Computed properties of Au2InGaTe4 (I-42m)

This crystal was derived from Ag2InGaTe4 (I-42m) by replacing Ag by Au.

The geometry is from PBEsol (VASP, 450 eV cutoff) under symmetry constraints. Values from the hybrid HSE06 (VASP), the machine-learned potential PET-OMAD-S and r2SCAN (VASP) follow a separate relaxation.

Computing times, on virtual CPUs of a shared Intel Xeon server
Method | k-points | One run
PBEsol (VASP) | 6×6×6 | 3 min on 1 CPU
r2SCAN (VASP) | 6×6×6 | 3.4 min on 4 CPUs
SCAN+rVV10 (VASP) | 6×6×6 | 3.8 min on 4 CPUs
HSE06 (VASP) | 3×3×3 | 5.8 min on 16 CPUs
PET-OMAD-S | n/a | under 1 s on 1 CPU
One run is the wall time to compute the 8-atom cell from scratch, at fixed geometry with those k-points, plus any analysis of its bands, orbitals and charges, which differs between methods. Semilocal runs correct the energies, forces and stresses of HSE06 (VASP) for a coarse k-mesh, and a single run's time leaves them out.

The crystal is tetragonal (I-42m). Its primitive cell in fractional coordinates:
a, b, c = 7.683, 7.683, 7.683 Å; α, β, γ = 131.57°, 131.57°, 70.91°
Ga 0.5 0.5 0
Au 0.25 0.75 0.5
Au 0.75 0.25 0.5
In 0 0 0
Te 0.133 0.6085 0
Te 0.3915 0.3915 0.5244
Te 0.6085 0.133 0
Te 0.867 0.867 0.4756

In has 4 Te at 2.84 Å; Ga has 4 Te at 2.67 Å.

Property | PBEsol | HSE06 | PET-OMAD-S | r2SCAN
Formation energy (eV/atom) | −0.168 | −0.317 | −0.142 | −0.276
Volume per atom (Å³) | 31.08 | 31.67 | 31.28 | 31.68
Bulk modulus (GPa) | 52 | n/a | n/a | 51
Shear modulus (GPa) | 16 | n/a | n/a | 17
Debye temperature from elasticity (K) | 160 | n/a | n/a | 163
Highest TO phonon at Γ (cm⁻¹) | 200 | n/a | 196 | 199

It has no band gap in PBEsol. It has none in HSE06 either.

At 0 K, PBEsol finds no imaginary vibration at the zone centre, though local-orbital PBEsol in the program SIESTA finds a vibration that is very soft or unstable.